Relaxed structures: PtS

The amount of P in PtS was varied, by putting it in place of one S atom in cells of 32, 16 and 8 atoms. In each cell the atoms and the lattice relaxed.

P substituting for S in PtS (P42/mmc), 6.25% P, relaxed in r2SCAN (VASP):
{"group": "I-42m", "cell": {"a": 9.866, "c": 12.294}, "sites": [["P", "2a", 0, 0, 0], ["Pt", "8i", 0.1236, 0.1236, 0.8768], ["Pt", "8i", 0.1249, 0.1249, 0.3747], ["Pt", "16j", 0.1226, 0.3726, 0.1244], ["S", "2b", 0, 0, 0.5], ["S", "4c", 0, 0.5, 0], ["S", "4d", 0, 0.5, 0.25], ["S", "4e", 0, 0, 0.2493], ["S", "8i", 0.2477, 0.2477, 0.2482], ["S", "8i", 0.249, 0.249, 0.9995]]}

P substituting for S in PtS (P42/mmc), 6.25% P, relaxed in PBEsol (VASP):
{"group": "I-42m", "cell": {"a": 9.794, "c": 12.221}, "sites": [["P", "2a", 0, 0, 0], ["Pt", "8i", 0.1241, 0.1241, 0.876], ["Pt", "8i", 0.1248, 0.1248, 0.3749], ["Pt", "16j", 0.1222, 0.3723, 0.1244], ["S", "2b", 0, 0, 0.5], ["S", "4c", 0, 0.5, 0], ["S", "4d", 0, 0.5, 0.25], ["S", "4e", 0, 0, 0.2494], ["S", "8i", 0.2476, 0.2476, 0.2483], ["S", "8i", 0.2489, 0.2489, 0.9994]]}

P substituting for S in PtS (P42/mmc), 12.5% P, relaxed in r2SCAN (VASP):
{"group": "I-4m2", "cell": {"a": 6.962, "c": 12.343}, "sites": [["P", "2a", 0, 0, 0], ["Pt", "8i", 0, 0.2477, 0.1218], ["Pt", "8i", 0, 0.2499, 0.6261], ["S", "2b", 0, 0, 0.5], ["S", "2c", 0, 0.5, 0.25], ["S", "2d", 0, 0.5, 0.75], ["S", "4e", 0, 0, 0.2478], ["S", "4f", 0, 0.5, 0.5014]]}

P substituting for S in PtS (P42/mmc), 12.5% P, relaxed in PBEsol (VASP):
{"group": "I-4m2", "cell": {"a": 6.912, "c": 12.273}, "sites": [["P", "2a", 0, 0, 0], ["Pt", "8i", 0, 0.2484, 0.1224], ["Pt", "8i", 0, 0.2499, 0.626], ["S", "2b", 0, 0, 0.5], ["S", "2c", 0, 0.5, 0.25], ["S", "2d", 0, 0.5, 0.75], ["S", "4e", 0, 0, 0.248], ["S", "4f", 0, 0.5, 0.5011]]}

P substituting for S in PtS (P42/mmc), 25% P, relaxed in r2SCAN (VASP):
{"group": "I-42m", "cell": {"a": 4.889, "c": 12.517}, "sites": [["P", "2a", 0, 0, 0], ["Pt", "8i", 0.2478, 0.2478, 0.1222], ["S", "2b", 0, 0, 0.5], ["S", "4e", 0, 0, 0.2456]]}

P substituting for S in PtS (P42/mmc), 25% P, relaxed in PBEsol (VASP):
{"group": "I-42m", "cell": {"a": 4.847, "c": 12.466}, "sites": [["P", "2a", 0, 0, 0], ["Pt", "8i", 0.2489, 0.2489, 0.1228], ["S", "2b", 0, 0, 0.5], ["S", "4e", 0, 0, 0.2458]]}

P substituting for S in PtS (P42/mmc), 25% P, relaxed in LDA (GPAW):
{"group": "I-42m", "cell": {"a": 4.795, "c": 12.433}, "sites": [["P", "2a", 0, 0, 0], ["Pt", "8i", 0.2492, 0.2492, 0.1229], ["S", "2b", 0, 0, 0.5], ["S", "4e", 0, 0, 0.2457]]}
